Relaxed structures: NaLiO8Cl2

Films of NaLiO8Cl2 with (010) faces were cut to different thicknesses. Each has the bulk's composition, and bare surfaces. Indices refer to the conventional cell of the ordered crystal (Amm2). The in-plane lattice was held at the bulk's, and all atoms relaxed.

The (010) surface of NaLiO8Cl2 (Amm2), 3.4 Å film, relaxed in PBE (VASP):
12
Lattice="6.9828 0 0 0 6.9164 0 0 0 15.3699" pbc="T T F"
O 1.746 3.081 6.498
O 5.237 4.037 6.491
Li 5.237 0.625 7.685
O 0.56 1.357 7.685
O 2.932 1.357 7.685
Cl 1.746 2.227 7.685
Cl 5.237 4.836 7.685
Na 1.746 5.3 7.685
O 4.071 5.781 7.685
O 6.404 5.781 7.685
O 1.746 3.081 8.872
O 5.237 4.037 8.879

The (010) surface of NaLiO8Cl2 (Amm2), 6.8 Å film, relaxed in PBE (VASP):
24
Lattice="6.9828 0 0 0 6.9164 0 0 0 18.7783" pbc="T T F"
O 1.746 3.246 6.476
O 5.237 3.861 6.591
O 0.559 1.376 7.407
O 2.932 1.376 7.407
Cl 1.746 2.225 7.511
O 4.071 5.726 7.573
O 6.403 5.726 7.573
Cl 5.237 4.821 7.651
Na 1.746 5.403 7.785
Li 5.237 0.686 7.874
O 1.746 2.918 8.82
O 5.237 4.135 8.944
O 5.237 0.677 9.835
O 1.746 6.376 9.959
Li 5.237 4.144 10.904
Na 1.746 1.944 10.994
Cl 5.237 1.363 11.127
O 4.071 2.268 11.206
O 6.403 2.268 11.206
Cl 1.746 5.683 11.267
O 0.559 4.834 11.372
O 2.932 4.834 11.372
O 5.237 0.403 12.187
O 1.746 6.705 12.302

The (010) surface of NaLiO8Cl2 (Amm2), 10.2 Å film, relaxed in PBE (VASP):
36
Lattice="6.9828 0 0 0 6.9164 0 0 0 22.1866" pbc="T T F"
O 1.746 3.225 6.445
O 5.237 3.796 6.716
O 0.56 1.363 7.396
O 2.932 1.363 7.396
Cl 1.746 2.217 7.494
O 4.073 5.702 7.621
O 6.402 5.702 7.621
Cl 5.237 4.795 7.741
Na 1.746 5.452 7.695
Li 5.237 0.624 7.901
O 1.746 2.924 8.79
O 5.237 4.166 9.057
O 5.237 0.495 9.915
O 1.746 6.56 9.908
Cl 5.237 1.354 11.093
Na 1.746 2.21 11.093
O 4.068 2.222 11.093
O 6.407 2.222 11.093
Li 5.237 4.329 11.093
O 0.562 4.844 11.093
O 2.93 4.844 11.093
Cl 1.746 5.698 11.093
O 5.237 0.495 12.272
O 1.746 6.56 12.279
O 5.237 4.166 13.13
O 1.746 2.924 13.396
Li 5.237 0.624 14.286
Cl 5.237 4.795 14.446
Na 1.746 5.452 14.491
O 4.073 5.702 14.566
O 6.402 5.702 14.566
Cl 1.746 2.217 14.692
O 0.56 1.363 14.791
O 2.932 1.363 14.791
O 5.237 3.796 15.471
O 1.746 3.225 15.742
